Relaxed structures: VMoP2

Films of VMoP2 with (10-10) faces were cut to different thicknesses. Each has the bulk's composition, and bare surfaces. The in-plane lattice was held at the bulk's, and all atoms relaxed.

VMoP2 (P-3m1), relaxed in MS1 (VASP):
{"group": "P-3m1", "cell": {"a": 3.154, "c": 6.372}, "sites": [["Mo", "1b", 0, 0, 0.5], ["P", "2d", "1/3", "2/3", 0.2411], ["V", "1a", 0, 0, 0]]}

The (10-10) surface of VMoP2 (P-3m1), 5.4 Å film, relaxed in r2SCAN (VASP):
8
Lattice="3.1745 0 0 0 6.331 0 0 0 17.5242" pbc="T T F"
P 0 1.533 6.412
V 1.587 0.095 7.536
Mo 1.587 3.045 7.539
P 0 4.786 8.156
P 1.587 1.545 9.369
Mo 0 3.286 9.985
V 0 6.236 9.988
P 1.587 4.798 11.112

The (10-10) surface of VMoP2 (P-3m1), 5.4 Å film, relaxed in PBEsol (VASP):
8
Lattice="3.1345 0 0 0 6.3413 0 0 0 17.5242" pbc="T T F"
P 0 1.534 6.439
V 1.567 0.088 7.539
Mo 1.567 3.055 7.537
P 0 4.794 8.176
P 1.567 1.547 9.348
Mo 0 3.286 9.987
V 0 6.253 9.985
P 1.567 4.807 11.085

The (10-10) surface of VMoP2 (P-3m1), 5.4 Å film, relaxed in MS1 (VASP):
8
Lattice="3.1546 0 0 0 6.3724 0 0 0 17.5242" pbc="T T F"
P 0 1.548 6.394
V 1.577 0.101 7.53
Mo 1.577 3.067 7.547
P 0 4.818 8.154
P 1.577 1.554 9.371
Mo 0 3.305 9.977
V 0 6.272 9.995
P 1.577 4.824 11.13

The (10-10) surface of VMoP2 (P-3m1), 8.1 Å film, relaxed in r2SCAN (VASP):
12
Lattice="3.1745 0 0 0 6.331 0 0 0 20.2387" pbc="T T F"
P 0 1.546 6.439
V 1.587 0.046 7.485
Mo 1.587 3.09 7.501
P 0 4.804 8.206
P 1.587 1.52 9.216
V 0 0 10.119
Mo 0 3.165 10.119
P 1.587 4.811 11.023
P 0 1.527 12.033
Mo 1.587 3.241 12.737
V 1.587 6.285 12.754
P 0 4.785 13.8

The (10-10) surface of VMoP2 (P-3m1), 8.1 Å film, relaxed in PBEsol (VASP):
12
Lattice="3.1345 0 0 0 6.3413 0 0 0 20.2387" pbc="T T F"
P 0 1.544 6.483
V 1.567 0.046 7.51
Mo 1.567 3.097 7.523
P 0 4.81 8.235
P 1.567 1.523 9.229
V 0 0 10.119
Mo 0 3.171 10.119
P 1.567 4.818 11.009
P 0 1.531 12.004
Mo 1.567 3.244 12.715
V 1.567 6.295 12.728
P 0 4.797 13.755

The (10-10) surface of VMoP2 (P-3m1), 8.1 Å film, relaxed in MS1 (VASP):
12
Lattice="3.1546 0 0 0 6.3724 0 0 0 20.2387" pbc="T T F"
P 0 1.556 6.441
V 1.577 0.047 7.511
Mo 1.577 3.114 7.517
P 0 4.832 8.217
P 1.577 1.536 9.227
V 0 0 10.119
Mo 0 3.186 10.119
P 1.577 4.837 11.011
P 0 1.54 12.022
Mo 1.577 3.258 12.721
V 1.577 6.326 12.728
P 0 4.817 13.798

The (10-10) surface of VMoP2 (P-3m1), 10.9 Å film, relaxed in r2SCAN (VASP):
16
Lattice="3.1745 0 0 0 6.331 0 0 0 22.9533" pbc="T T F"
P 0 1.549 6.396
V 1.587 0.051 7.457
Mo 1.587 3.09 7.491
P 0 4.806 8.162
P 1.587 1.517 9.199
Mo 0 3.178 10.067
V 0 6.305 10.111
P 1.587 4.796 11.037
P 0 1.535 11.916
V 1.587 0.026 12.842
Mo 1.587 3.153 12.886
P 0 4.814 13.754
P 1.587 1.525 14.791
Mo 0 3.241 15.462
V 0 6.28 15.496
P 1.587 4.781 16.557

The (10-10) surface of VMoP2 (P-3m1), 10.9 Å film, relaxed in PBEsol (VASP):
16
Lattice="3.1345 0 0 0 6.3413 0 0 0 22.9533" pbc="T T F"
P 0 1.549 6.462
V 1.567 0.053 7.504
Mo 1.567 3.097 7.531
P 0 4.814 8.213
P 1.567 1.521 9.233
Mo 0 3.187 10.097
V 0 6.316 10.124
P 1.567 4.808 11.044
P 0 1.533 11.909
V 1.567 0.026 12.829
Mo 1.567 3.155 12.856
P 0 4.821 13.721
P 1.567 1.527 14.741
Mo 0 3.244 15.422
V 0 6.289 15.449
P 1.567 4.792 16.491

The (10-10) surface of VMoP2 (P-3m1), 10.9 Å film, relaxed in MS1 (VASP):
16
Lattice="3.1546 0 0 0 6.3724 0 0 0 22.9533" pbc="T T F"
P 0 1.558 6.407
V 1.577 0.046 7.484
Mo 1.577 3.112 7.514
P 0 4.832 8.184
P 1.577 1.529 9.215
Mo 0 3.195 10.083
V 0 6.343 10.12
P 1.577 4.828 11.038
P 0 1.545 11.916
V 1.577 0.029 12.834
Mo 1.577 3.177 12.87
P 0 4.843 13.738
P 1.577 1.54 14.77
Mo 0 3.26 15.439
V 0 6.326 15.469
P 1.577 4.814 16.546
